Relaxed structures: Cu2GeTe3

In Cu2GeTe3, a fraction x of the Ge atoms was replaced by Si. Every composition used one cell of 12 atoms with 2 of these sites, and the atoms and the lattice relaxed.

Cu2GeTe3 (Cm), relaxed in optPBE-vdW (VASP):
{"group": "Cm", "cell": {"a": 7.436, "b": 12.863, "c": 4.378, "beta": 126.07}, "sites": [["Cu", "4b", 0.0001, 0.3322, 0], ["Ge", "2a", 0.0241, 0, 0.0243], ["Te", "2a", 0.2445, 0.5, 0.2447], ["Te", "4b", 0.269, 0.1731, 0.2689]]}

Cu4SiGeTe6 (Cm), relaxed in optPBE-vdW (VASP):
{"group": "Cm", "cell": {"a": 7.401, "b": 12.782, "c": 7.404, "beta": 108.0}, "sites": [["Cu", "4b", 0.002, 0.1664, 0.5004], ["Cu", "4b", 0.4977, 0.1681, 0.9993], ["Ge", "2a", 0.4882, 0, 0.5126], ["Si", "2a", 0.4874, 0.5, 0.0123], ["Te", "2a", 0.3645, 0, 0.1163], ["Te", "2a", 0.3845, 0.5, 0.6358], ["Te", "4b", 0.3669, 0.1743, 0.6335], ["Te", "4b", 0.3678, 0.3325, 0.1318]]}

Cu2SiTe3 (Cm), relaxed in optPBE-vdW (VASP):
{"group": "Cm", "cell": {"a": 7.376, "b": 12.69, "c": 4.313, "beta": 125.77}, "sites": [["Cu", "4b", 0.4997, 0.1664, 0.9997], ["Si", "2a", 0.0268, 0, 0.0268], ["Te", "2a", 0.2585, 0.5, 0.2584], ["Te", "4b", 0.261, 0.1689, 0.2611]]}
